Tetragonal CaAu2InS4 from first principles

CaAu2InS4 was built from CaAg2InS4 (I-42m) by replacing Ag by Au.

Method
Structure relaxed by r2SCAN in our DFT code. Relaxed separately: the hybrid HSE06 (our DFT code), PBEsol (our DFT code) and the machine-learned potential PET-MAD-S 1.6.

Computing times, on virtual CPUs of a shared AMD EPYC server
Method | k-points | One run
r2SCAN (our DFT code) | 8×8×8 | 67 s on 1 CPU
r2SCAN (VASP) | 8×8×8 | not given
PBEsol (our DFT code) | 8×8×8 | 58 s on 1 CPU
r2SCAN+D3(BJ) (our DFT code) | 8×8×8 | 44 s on 1 CPU
HSEsol (our DFT code) | 7×7×7 | 49 s on 8 CPUs
HSE06 (our DFT code) | 7×7×7 | 50 s on 8 CPUs
PET-MAD-S 1.6 | n/a | under 1 s on 1 CPU
One run is the wall time to compute the 8-atom cell from scratch, at fixed geometry with those k-points, plus any analysis of its bands, orbitals and charges, which differs between methods.

A machine-learned potential finds that this structure, once disturbed, distorts and gains at least 26 meV per atom. The formation energy's elemental references include the S8 molecule. HSE06 tends to make a metal's bands too wide and its moments too large, so a GGA is often nearer to measurement. The density of states is a broadened average over interpolated bands, and can be 20% or more from the value at the Fermi level itself.

Properties
Property | Method and value
Formation energy (eV/atom) | r2SCAN gives −0.794, HSE06 gives −0.695, PBEsol gives −0.673, PET-MAD-S 1.6 gives −0.797
Volume per atom (Å³) | r2SCAN gives 21.84, HSE06 gives 21.95, PBEsol gives 21.10, PET-MAD-S 1.6 gives 21.95
Density of states at E_F (states/eV per atom) | r2SCAN gives 0.13, HSE06 gives 0.12, PBEsol gives 0.15
Highest phonon at Γ (cm⁻¹) | HSE06 gives 326, PBEsol gives 316, PET-MAD-S 1.6 gives 314

It has no band gap in r2SCAN, and the states at the Fermi level are mainly S p and Au d. It has none in HSEsol or HSE06 either.

Stability
At 0 K, PBEsol finds it unstable, with imaginary vibration at the zone centre (down to 28i cm⁻¹).

Structure
data_CaAu2InS4
_symmetry_space_group_name_H-M 'I-42m'
_symmetry_Int_Tables_number 121
_cell_length_a 6.936
_cell_length_b 6.936
_cell_length_c 7.263
_cell_angle_alpha 90
_cell_angle_beta 90
_cell_angle_gamma 90
loop_
_atom_site_label
_atom_site_fract_x
_atom_site_fract_y
_atom_site_fract_z
S1 0.1997 0.1997 0.286
Ca1 0 0 0
Au1 0 0.5 0.25
In1 0 0 0.5